Crystal record: Hf2Zr7TiZn10 (I4mm)

Hf2Zr7TiZn10 was modelled from HfZr4Zn5 (P4/mmm) by replacing 12.5% of the Zr by Ti in an ordered pattern.

Structure relaxed by r2SCAN in a DFT program. Also run on that structure: the hybrid HSE06. Relaxed separately: PBEsol.

Computing times, on virtual CPUs of a shared AMD EPYC server
Method | k-points | One run
r2SCAN | 7×7×7 | 3.5 min on 2 CPUs
PBEsol | 7×7×7 | 1.7 min on 2 CPUs
HSE06 | 7×7×7 | 2.4 min on 16 CPUs
One run is the wall time to compute the 20-atom cell from scratch, at fixed geometry with those k-points, plus any analysis of its bands, orbitals and charges, which differs between methods.

HSE06 tends to make a metal's bands too wide and its moments too large, so a GGA is often nearer to measurement. The density of states is a broadened average over interpolated bands, and can be 20% or more from the value at the Fermi level itself.

The crystal is tetragonal, I4mm (No. 107), with a = 4.656 Å, c = 33.035 Å. Its sites are Zn 4b (0, 1/2, 0.2487), 4b (0, 1/2, 0.0515), 4b (0, 1/2, 0.4531), 4b (0, 1/2, 0.1462), 4b (0, 1/2, 0.3506); Ti 2a (0, 0, 0.0991); Zr 2a (0, 0, 0.5992), 2a (0, 0, 0.4008), 2a (0, 0, 0.9021), 2a (0, 0, 0.1966), 2a (0, 0, 0.6989), 2a (0, 0, 0.2990), 2a (0, 0, 0.8004); Hf 2a (0, 0, 0.0030), 2a (0, 0, 0.5009).

Formation energy (eV/atom): r2SCAN gives −0.293, PBEsol gives −0.269
Volume per atom (Å³): r2SCAN gives 17.90, PBEsol gives 17.45
Bulk modulus (GPa): PBEsol gives 121
Density of states within 0.4 eV of E_F (states/eV per atom): r2SCAN gives 0.46, HSE06 gives 0.32, PBEsol gives 0.53
Shear modulus (GPa): PBEsol gives 52
Debye temperature from elasticity (K): PBEsol gives 325

It has no band gap in r2SCAN. It has none in HSE06 either.

At 0 K, the machine-learned potential PET-OMat-S finds no imaginary vibration in a supercell of 80 atoms. Its r2SCAN energy of mixing from HfZr4Zn5 and HfTi4Zn5 in the P4/mmm structure is +5 meV/atom.